Relaxed structures: BiI3

In a sheet of BiI3, every I atom was replaced by Cl or Br. Each began in the structure of BiI3, and the atoms and the in-plane lattice relaxed within its symmetry.

A sheet of BiI3, relaxed in PBE (ABINIT):
8
Lattice="7.831 0 0 -3.9155 6.7819 0 0 0 16.6176" pbc="T T F"
I 5.058 0 6.486
I 1.386 2.401 6.486
I -2.529 4.381 6.486
Bi 3.916 2.261 8.309
Bi 0 4.521 8.309
I 2.773 0 10.131
I -1.386 2.401 10.131
I 2.529 4.381 10.131

A sheet of BiCl3, relaxed in PBE (ABINIT):
8
Lattice="7.1551 0 0 -3.5775 6.1965 0 0 0 16.1869" pbc="T T F"
Cl 4.518 0 6.528
Cl 1.318 2.284 6.528
Cl -2.259 3.913 6.528
Bi 3.578 2.065 8.093
Bi 0 4.131 8.093
Cl 2.637 0 9.659
Cl -1.318 2.284 9.659
Cl 2.259 3.913 9.659

A sheet of BiBr3, relaxed in PBE (ABINIT):
8
Lattice="7.3983 0 0 -3.6991 6.4071 0 0 0 16.3635" pbc="T T F"
Br 4.732 0 6.5
Br 1.333 2.309 6.5
Br -2.366 4.098 6.5
Bi 3.699 2.136 8.182
Bi 0 4.271 8.182
Br 2.667 0 9.863
Br -1.333 2.309 9.863
Br 2.366 4.098 9.863
